Cs3RbAu2Bi2 (Pm)

This crystal was modelled from Cs3RbAu2Sb2 (Pm) by replacing Sb by Bi.

The geometry is from r2SCAN (our DFT code, 500 eV cutoff) under symmetry constraints. Single-point runs followed with the hybrid HSE06 (our DFT code). Values from PBEsol (our DFT code) follow a separate relaxation.

Computing times, on virtual CPUs of a shared AMD EPYC server
Method | k-points | One run
r2SCAN (our DFT code) | 4×4×4 | 2 min on 1 CPU
PBEsol (our DFT code) | 4×4×4 | 50 s on 1 CPU
r2SCAN+SOC (our DFT code) | 4×4×4 | 2.4 min on 2 CPUs
revM11 (VASP) | 2×2×2 | not given
HSE06 (our DFT code) | 2×2×2 | 60 s on 1 CPU
One run is the wall time to compute the 8-atom cell from scratch, at fixed geometry with those k-points, plus any analysis of its bands, orbitals and charges, which differs between methods.

Spin-orbit coupling is left out of the properties listed below, though the crystal holds Bi.

{"space_group": "Pm (No. 6)", "abc_angstrom": [6.72, 7.439, 7.505], "angles": [90, 111.76, 90], "sites": [["Rb", "1b", 0.3261, 0.5, 0.3886], ["Bi", "1a", 0.269, 0, 0.5691], ["Bi", "1b", 0.7137, 0.5, 0.1066], ["Cs", "1a", 0.0022, 0, 0.9669], ["Cs", "1a", 0.658, 0, 0.2872], ["Cs", "1b", 0.9889, 0.5, 0.7105], ["Au", "2c", 0.499, 0.2513, 0.8322]]}

Property | r2SCAN | HSE06 | PBEsol
Band gap (eV) | 1.06 | 1.25 | 0.84
Formation energy (eV/atom) | −0.545 | n/a | −0.412
Volume per atom (Å³) | 43.56 | n/a | 41.33
Bulk modulus (GPa) | n/a | n/a | 13
Harmonic-mean electron mass (m_e) | 0.237 | n/a | 0.217
Harmonic-mean hole mass (m_e) | 1.31 | n/a | 1.19

In r2SCAN the gap is direct; the valence edge is mainly Bi p. revM11 typically makes a semiconductor's gap 4.3 eV too wide. The hybrid revM11 in the program VASP disagrees on the band gap, giving 4.74 eV. Local-orbital PBEsol+D3(BJ) in the program SIESTA disagrees on the volume per atom, giving 36.42 Å³.

At 0 K, r2SCAN finds a vibration that is very soft or unstable.